Magnetic moments of Ba2SrNi2O6 (I4/mmm)

The starting structure is that of Sr3Fe2O6 (I4/mmm), with Fe replaced by Ni, and the Sr on one of its sites replaced by Ba.

Method
VASP relaxed the atoms and the lattice in PBE+U, with PBE PAW potentials (O, Ni_pv, Sr_sv, Ba_sv_GW), a 520 eV cutoff, Gaussian smearing of 0.05 eV, U = 6.2 eV on Ni d and 6×6×6 k-points along the computed cell's own vectors. r2SCAN was run once at that geometry, with no U, from the same starting spins. The spins are collinear and spin–orbit coupling is left out, so no moment has an orbital part. An atom's moment is the part within a sphere round it, so the atoms' moments needn't add up to the cell's. In a test, such moments on V to Ni lay typically 0.2 to 0.4 μB from measured ordered moments. In a test, a search of spin orders like the one below ended with antiparallel spins for three in four known antiferromagnets, and with parallel ones for seven in eight ferromagnets.

Computing times, on virtual CPUs of a shared server
Method | k-points | Work | Runs | Total CPU time
PBE+U (VASP) | 6×6×6 | 1 cell of 11 atoms, relaxed | 16 | 23 h
r2SCAN (VASP) | 6×6×6 | 1 cell of 11 atoms, fixed geometry | 1 | 47 min
A total includes any relaxation, mostly from another method's geometry, and further runs for band edges, spin states, other properties or references, whose cells and meshes can differ.

In a metal, r2SCAN tends to overstate moments. The PBE+U formation energy is against the pure elements, each relaxed by the same method but with no U on Ni. It includes the fitted corrections of Wang et al. (2021) that the Materials Project uses: −0.687 eV for each O and −2.541 eV for each Ni. In a test on known compounds, such values lay typically 0.05 eV per atom from measured enthalpies, and over 0.18 in one case of ten. It doesn't show whether the crystal is stable against other compounds.

Structure
The crystal is tetragonal, I4/mmm (No. 139), with a = 3.950 Å, c = 21.082 Å. These and the sites are of the conventional cell, and the computed one has 11 atoms.

Element | Site | Position | Spin moment in PBE+U (μB) | Spin moment in r2SCAN (μB)
O | 4e | 0, 0, 0.1923 | −0.09 | 0.05
O | 8g | 0, 1/2, 0.0808 | −0.21 | −0.06
Ni | 4e | 0, 0, 0.0983 | 1.56 | 1.04
Sr | 2b | 0, 0, 1/2 | 0.01 | 0.00
Ba | 4e | 0, 0, 0.3205 | 0.00 | 0.00

Results
Property | Method and value
Net spin moment of the 11-atom cell | PBE+U gives 2.00 μB, r2SCAN gives 2.01 μB
Formation energy | PBE+U gives −2.140 eV/atom
Volume | PBE+U gives 14.95 Å³ per atom

In PBE+U the state given has parallel spins, and no gap or one of under 0.1 eV. Its spins started with sizes of 3 μB on Ni. The crystal was first relaxed from a start with parallel spins, and two other patterns of signs were then tried at that geometry. The first state is the one given. The nearest other had antiparallel spins that cancel, and lay 17 meV per atom of Ni above it. An order that wasn't tried may lie lower. The relaxation kept the symmetry of the atoms and their starting spins. Any distortions of under 0.02 Å were then averaged out. r2SCAN reached another spin state than PBE+U did.